Relaxed structures: Li2AuGe

A uniaxial stress strained Li2AuGe along [001]. Positive strain is tensile. The atoms and the rest of the lattice relaxed, so that the only stress is the imposed one.

Li2AuGe (F-43m), -0.8% uniaxial strain along [001], relaxed in PBEsol (VASP):
{"group": "I-4m2", "cell": {"a": 4.36, "c": 6.096}, "sites": [["Au", "2d", 0, 0.5, 0.75], ["Ge", "2a", 0, 0, 0], ["Li", "2b", 0, 0, 0.5], ["Li", "2c", 0, 0.5, 0.25]]}

Li2AuGe (F-43m), +0.8% uniaxial strain along [001], relaxed in PBEsol (VASP):
{"group": "I-4m2", "cell": {"a": 4.331, "c": 6.194}, "sites": [["Au", "2d", 0, 0.5, 0.75], ["Ge", "2a", 0, 0, 0], ["Li", "2b", 0, 0, 0.5], ["Li", "2c", 0, 0.5, 0.25]]}

Li2AuGe (F-43m), +1.6% uniaxial strain along [001], relaxed in PBEsol (VASP):
{"group": "I-4m2", "cell": {"a": 4.316, "c": 6.243}, "sites": [["Au", "2d", 0, 0.5, 0.75], ["Ge", "2a", 0, 0, 0], ["Li", "2b", 0, 0, 0.5], ["Li", "2c", 0, 0.5, 0.25]]}

Li2AuGe (F-43m), +1.6% uniaxial strain along [001], other dimensions held, relaxed in PBEsol (VASP):
{"group": "I-4m2", "cell": {"a": 4.345, "c": 6.243}, "sites": [["Au", "2d", 0, 0.5, 0.75], ["Ge", "2a", 0, 0, 0], ["Li", "2b", 0, 0, 0.5], ["Li", "2c", 0, 0.5, 0.25]]}
